Monoclinic SnInS2Br from first principles

The starting structure is a calculated one from the Alexandria database (agm005010323).

Method
VASP relaxed the cell in r2SCAN+rVV10, with PBE PAW potentials (S, Br, In_d, Sn_d), a 450 eV cutoff, Gaussian smearing of 0.02 eV. That geometry also served for the hybrid HSE06 (VASP) and MS0 (VASP). A copy was also relaxed with rev-vdW-DF2 (VASP).

Computing times, on virtual CPUs of a shared Intel Xeon server
Method | k-points | One run
r2SCAN+rVV10 (VASP) | 4×5×4 | 2.8 min on 6 CPUs
rev-vdW-DF2 (VASP) | 4×5×4 | 3 min on 2 CPUs
SCAN (VASP) | 4×5×4 | 11 min on 2 CPUs
MS0 (VASP) | 4×5×4 | 7 min on 1 CPU
HSE06 (VASP) | 3×3×2 | 3.1 min on 6 CPUs
One run is the wall time to compute the 10-atom cell from scratch, at fixed geometry with those k-points, plus any analysis of its bands, orbitals and charges, which differs between methods.

The formation energy's elemental references include the Br2 molecule and the S8 molecule. MS0 is the first meta-GGA “made simple”. MS0 typically makes a semiconductor's gap 0.6 eV too narrow.

Structure
The crystal is monoclinic (P21/m). Its primitive cell in extended XYZ format, in Å:
10
Lattice="6.365 0 0.428 0 5.4848 0 0.3299 0 7.9594" pbc="T T T"
S 5.869 4.114 3.722
S 0.826 1.371 4.665
S 6.336 4.114 7.287
S 0.358 1.371 1.1
Br 3.184 4.114 1.618
Br 3.511 1.371 6.769
In 0.7 4.114 1.128
In 5.995 1.371 7.259
Sn 1.681 4.114 4.804
Sn 5.014 1.371 3.584

In has 1 Br at 2.53 and 4 S at 2.47 to 2.76 Å; Sn has 4 S at 2.65 to 2.88 Å.

Properties
Band gap (eV): r2SCAN+rVV10 gives 1.50, HSE06 gives 1.98, rev-vdW-DF2 gives 1.22, MS0 gives 1.53
Formation energy (eV/atom): r2SCAN+rVV10 gives −0.787, rev-vdW-DF2 gives −0.716
Volume per atom (Å³): r2SCAN+rVV10 gives 27.71, rev-vdW-DF2 gives 27.97
Harmonic-mean electron mass (m_e): r2SCAN+rVV10 gives 0.457, rev-vdW-DF2 gives 0.466, MS0 gives 0.476
Harmonic-mean hole mass (m_e): MS0 gives 1.69

In r2SCAN+rVV10 the gap is indirect; the conduction edge is mainly In s and S p.